Relaxed structures: SrCu3Ge2

One point defect at a time was put into SrCu3Ge2: Cu vacancy (7-fold site); Ge vacancy; Sr interstitial. The perfect cell has 36 atoms. Its lattice was held, and the atoms relaxed.

SrCu3Ge2 (P63/mmc), relaxed in r2SCAN:
{"group": "P6_3/mmc", "cell": {"a": 4.114, "c": 14.513}, "sites": [["Cu", "2a", 0, 0, 0], ["Cu", "4f", "1/3", "2/3", 0.5691], ["Ge", "4f", "1/3", "2/3", 0.1036], ["Sr", "2b", 0, 0, 0.25]]}

SrCu3Ge2 (P63/mmc), relaxed in PBEsol:
{"group": "P6_3/mmc", "cell": {"a": 4.096, "c": 14.272}, "sites": [["Cu", "2a", 0, 0, 0], ["Cu", "4f", "1/3", "2/3", 0.5707], ["Ge", "4f", "1/3", "2/3", 0.1044], ["Sr", "2b", 0, 0, 0.25]]}

A neutral Cu vacancy (7-fold site) in SrCu3Ge2 (P63/mmc), 36-atom cell, relaxed in r2SCAN:
{"group": "P31m", "cell": {"a": 7.126, "c": 14.513}, "sites": [["Cu", "1a", 0, 0, 0.4321], ["Cu", "2b", "1/3", "2/3", 0.065], ["Cu", "2b", "1/3", "2/3", 0.4322], ["Cu", "3c", 0, 0.334, 0.5675], ["Cu", "3c", 0, 0.3396, 0.9289], ["Cu", "3c", 0, 0.6672, 0.4998], ["Cu", "3c", 0, 0.6779, 0.0065], ["Ge", "1a", 0, 0, 0.6046], ["Ge", "1a", 0, 0, 0.9166], ["Ge", "2b", "1/3", "2/3", 0.6051], ["Ge", "2b", "1/3", "2/3", 0.8927], ["Ge", "3c", 0, 0.3227, 0.0976], ["Ge", "3c", 0, 0.333, 0.3952], ["Sr", "3c", 0, 0.6632, 0.2495], ["Sr", "3c", 0, 0.6715, 0.7503]]}

A neutral Cu vacancy (7-fold site) in SrCu3Ge2 (P63/mmc), 36-atom cell, relaxed in PBEsol:
{"group": "P31m", "cell": {"a": 7.095, "c": 14.272}, "sites": [["Cu", "1a", 0, 0, 0.43], ["Cu", "2b", "1/3", "2/3", 0.0684], ["Cu", "2b", "1/3", "2/3", 0.4313], ["Cu", "3c", 0, 0.3346, 0.5695], ["Cu", "3c", 0, 0.3387, 0.9268], ["Cu", "3c", 0, 0.6679, 0.5001], ["Cu", "3c", 0, 0.6742, 0.0046], ["Ge", "1a", 0, 0, 0.6048], ["Ge", "1a", 0, 0, 0.9153], ["Ge", "2b", "1/3", "2/3", 0.6066], ["Ge", "2b", "1/3", "2/3", 0.8929], ["Ge", "3c", 0, 0.315, 0.0978], ["Ge", "3c", 0, 0.3328, 0.3947], ["Sr", "3c", 0, 0.6615, 0.2494], ["Sr", "3c", 0, 0.672, 0.7507]]}

A neutral Ge vacancy in SrCu3Ge2 (P63/mmc), 36-atom cell, relaxed in r2SCAN:
{"group": "P31m", "cell": {"a": 7.126, "c": 14.513}, "sites": [["Cu", "1a", 0, 0, 0.0624], ["Cu", "1a", 0, 0, 0.4815], ["Cu", "2b", "1/3", "2/3", 0.0665], ["Cu", "2b", "1/3", "2/3", 0.427], ["Cu", "3c", 0, 0.3227, 0.5702], ["Cu", "3c", 0, 0.3319, 0.93], ["Cu", "3c", 0, 0.6537, 0.4967], ["Cu", "3c", 0, 0.6648, 0.9976], ["Ge", "1a", 0, 0, 0.8899], ["Ge", "2b", "1/3", "2/3", 0.6013], ["Ge", "2b", "1/3", "2/3", 0.8936], ["Ge", "3c", 0, 0.3199, 0.4018], ["Ge", "3c", 0, 0.3323, 0.1027], ["Sr", "3c", 0, 0.6623, 0.2497], ["Sr", "3c", 0, 0.6678, 0.7463]]}

A neutral Ge vacancy in SrCu3Ge2 (P63/mmc), 36-atom cell, relaxed in PBEsol:
{"group": "P31m", "cell": {"a": 7.095, "c": 14.272}, "sites": [["Cu", "1a", 0, 0, 0.0662], ["Cu", "1a", 0, 0, 0.4851], ["Cu", "2b", "1/3", "2/3", 0.0673], ["Cu", "2b", "1/3", "2/3", 0.4239], ["Cu", "3c", 0, 0.3189, 0.5728], ["Cu", "3c", 0, 0.3335, 0.9277], ["Cu", "3c", 0, 0.6511, 0.4976], ["Cu", "3c", 0, 0.6665, 0.9972], ["Ge", "1a", 0, 0, 0.8918], ["Ge", "2b", "1/3", "2/3", 0.6008], ["Ge", "2b", "1/3", "2/3", 0.8915], ["Ge", "3c", 0, 0.3178, 0.4015], ["Ge", "3c", 0, 0.3327, 0.1031], ["Sr", "3c", 0, 0.6621, 0.2497], ["Sr", "3c", 0, 0.6702, 0.7455]]}

A neutral Sr interstitial in SrCu3Ge2 (P63/mmc), 36-atom cell, relaxed in r2SCAN:
{"group": "P-62m", "cell": {"a": 7.126, "c": 14.513}, "sites": [["Cu", "2e", 0, 0, 0.2144], ["Cu", "4h", "1/3", "2/3", 0.1776], ["Cu", "6i", 0, 0.3197, 0.3228], ["Cu", "6i", 0, 0.6493, 0.2505], ["Ge", "2e", 0, 0, 0.3795], ["Ge", "4h", "1/3", "2/3", 0.3508], ["Ge", "6i", 0, 0.3146, 0.1511], ["Sr", "1a", 0, 0, 0], ["Sr", "3f", 0, 0.5925, 0], ["Sr", "3g", 0, 0.6438, 0.5]]}

A neutral Sr interstitial in SrCu3Ge2 (P63/mmc), 36-atom cell, relaxed in PBEsol:
{"group": "P-62m", "cell": {"a": 7.095, "c": 14.272}, "sites": [["Cu", "2e", 0, 0, 0.2195], ["Cu", "4h", "1/3", "2/3", 0.1748], ["Cu", "6i", 0, 0.3159, 0.3262], ["Cu", "6i", 0, 0.6464, 0.2507], ["Ge", "2e", 0, 0, 0.3882], ["Ge", "4h", "1/3", "2/3", 0.3503], ["Ge", "6i", 0, 0.3127, 0.152], ["Sr", "1a", 0, 0, 0], ["Sr", "3f", 0, 0.592, 0], ["Sr", "3g", 0, 0.6355, 0.5]]}
